Relaxed structures: Ni2InSb

Hydrostatic pressure was applied to Ni2InSb. The atoms and the lattice relaxed at each pressure.

Ni2InSb (P21), unstable to distortion according to a learned potential, relaxed in PBEsol (VASP):
{"group": "P2_1", "cell": {"a": 4.928, "b": 5.095, "c": 5.232, "beta": 100.73}, "sites": [["In", "2a", 0.0535, 0.8202, 0.662], ["Ni", "2a", 0.0838, 0.3553, 0.8656], ["Ni", "2a", 0.4235, 0.1574, 0.2384], ["Sb", "2a", 0.435, 0.6671, 0.2264]]}

Ni2InSb (P21), at 3 GPa, relaxed in PBEsol (VASP):
{"group": "P2_1", "cell": {"a": 4.874, "b": 5.049, "c": 5.087, "beta": 95.33}, "sites": [["In", "2a", 0.0916, 0.8358, 0.6438], ["Ni", "2a", 0.0897, 0.3624, 0.8764], ["Ni", "2a", 0.3842, 0.144, 0.2862], ["Sb", "2a", 0.4221, 0.6579, 0.1867]]}

Ni2InSb (P21), at 6 GPa, relaxed in PBEsol (VASP):
{"group": "P2_1", "cell": {"a": 4.861, "b": 5.006, "c": 5.029, "beta": 95.11}, "sites": [["In", "2a", 0.0917, 0.8386, 0.6449], ["Ni", "2a", 0.091, 0.3603, 0.875], ["Ni", "2a", 0.3855, 0.1434, 0.2946], ["Sb", "2a", 0.4201, 0.6577, 0.1847]]}

Ni2InSb (P21), at 9 GPa, relaxed in PBEsol (VASP):
{"group": "P2_1", "cell": {"a": 4.841, "b": 4.968, "c": 4.991, "beta": 94.98}, "sites": [["In", "2a", 0.0916, 0.8399, 0.6448], ["Ni", "2a", 0.0916, 0.3591, 0.8745], ["Ni", "2a", 0.3866, 0.1437, 0.2989], ["Sb", "2a", 0.4189, 0.6573, 0.183]]}

Ni2InSb (P21), at 12 GPa, relaxed in PBEsol (VASP):
{"group": "P2_1", "cell": {"a": 4.825, "b": 4.932, "c": 4.954, "beta": 94.86}, "sites": [["In", "2a", 0.0917, 0.8407, 0.6451], ["Ni", "2a", 0.0918, 0.3576, 0.8741], ["Ni", "2a", 0.3877, 0.1442, 0.3037], ["Sb", "2a", 0.4177, 0.6575, 0.1813]]}
